Tetragonal Sc8SiC5 from first principles

This crystal was modelled from Sc4C3 (I-43d) by replacing 16.7% of the C by Si in an ordered pattern.

Method
Structure relaxed by r2SCAN in our DFT code. Relaxed separately: PBEsol (our DFT code) and the machine-learned potential PET-OMat-S.

Computing times, on virtual CPUs of a shared AMD EPYC server
Method | k-points | One run
r2SCAN (our DFT code) | 6×6×6 | 2 min on 1 CPU
PBEsol (our DFT code) | 6×6×6 | 58 s on 1 CPU
HSE06 (our DFT code) | 6×6×6 | 1.7 min on 8 CPUs
PET-OMat-S | n/a | under 1 s on 1 CPU
One run is the wall time to compute the 14-atom cell from scratch, at fixed geometry with those k-points, plus any analysis of its bands, orbitals and charges, which differs between methods.

The formation energy's elemental references include diamond-cubic C.

Properties
Property | Method and value
Formation energy (eV/atom) | r2SCAN gives −0.608, PBEsol gives −0.481, PET-OMat-S gives −0.464
Volume per atom (Å³) | r2SCAN gives 15.11, PBEsol gives 14.06, PET-OMat-S gives 15.74
Bulk modulus (GPa) | PBEsol gives 93, PET-OMat-S gives 97
Shear modulus (GPa) | PBEsol gives 66, PET-OMat-S gives 60

It has no band gap in r2SCAN. PBEsol in the program GPAW has no result, as it didn't converge within the allowed steps.

Stability
At 0 K, r2SCAN finds no imaginary vibration at the zone centre. Its r2SCAN energy of mixing from Sc4C3 and Sc4Si3 in the I-43d structure is +117 meV/atom.

Structure
The crystal is tetragonal (I-4). Its primitive cell in POSCAR format:
Sc8SiC5
1.0
-3.7356 3.7356 3.7888
3.7356 -3.7356 3.7888
3.7356 3.7356 -3.7888
Si C Sc
1 5 8
Direct
0.375 0.625 0.75
0.682 0.7475 0.4291
0.125 0.875 0.25
0.8184 0.253 0.0709
0.2525 0.1816 0.9345
0.747 0.318 0.5655
0.0651 0.4904 0.9761
0.9647 0.5711 0.4636
0.4289 0.3924 0.3935
0.5096 0.9857 0.5747
0.0143 0.089 0.5239
0.6076 0.5011 0.0364
0.4989 0.0353 0.1065
0.911 0.9349 0.9253